Monoclinic TiNbS4 from first principles

TiNbS4 was modelled from HfZrO4 (R-3m; itself made from ZrO2 by substitution) by replacing Hf by Ti, then replacing Zr by Ta, then replacing Ta by Nb, then replacing O by S, then relaxing it anew from a structure of space group P21/c.

Method
VASP relaxed the cell in PBEsol, with PBE PAW potentials (S, Ti_sv, Nb_sv), a 450 eV cutoff, Gaussian smearing of 0.1 eV. A copy was also relaxed with the machine-learned potential PET-OMat-S.

Computing times, on virtual CPUs of a shared server
Method | k-points | One run
PBEsol (VASP) | 6×6×6 | 2.7 min on 6 CPUs
PET-OMat-S | n/a | under 1 s on 1 CPU
One run is the wall time to compute the 12-atom cell from scratch, at fixed geometry with those k-points, plus any analysis of its bands, orbitals and charges, which differs between methods.

The cell's proportions changed by 23% as it relaxed. The density of states is a broadened average over interpolated bands, and can be 20% or more from the value at the Fermi level itself. The formation energy's elemental references include the S8 molecule.

Structure
The crystal is monoclinic (P21/c). Its primitive cell in extended XYZ format, in Å:
12
Lattice="6.3668 0 -0.261 0 6.1563 0 -2.6939 0 5.7787" pbc="T T T"
S -1.604 4.079 5.026
S -0.258 5.155 2.137
S 0.746 2.106 3.462
S 2.093 0.973 0.572
S 1.58 5.184 4.945
S 2.927 4.051 2.056
S 3.93 1.001 3.381
S 5.277 2.077 0.492
Nb 3.183 3.078 -0.131
Nb 1.836 0 2.759
Ti 0 0 0
Ti -1.347 3.078 2.889

Properties
Property | Method and value
Formation energy (eV/atom) | PBEsol gives −1.105, PET-OMat-S gives −1.011
Volume per atom (Å³) | PBEsol gives 18.51, PET-OMat-S gives 19.66
Bulk modulus (GPa) | PET-OMat-S gives 68
Density of states within 0.4 eV of E_F (states/eV per atom) | PBEsol gives 0.47

It has no band gap in PBEsol, and the states at the Fermi level are mainly Nb d and Ti d.

Experiment
A sample of this composition has been made, with a cell that fits P-3m1 (Hotje et al., 2005).

Stability
At 0 K, PET-OMat-S finds no imaginary vibration at the zone centre.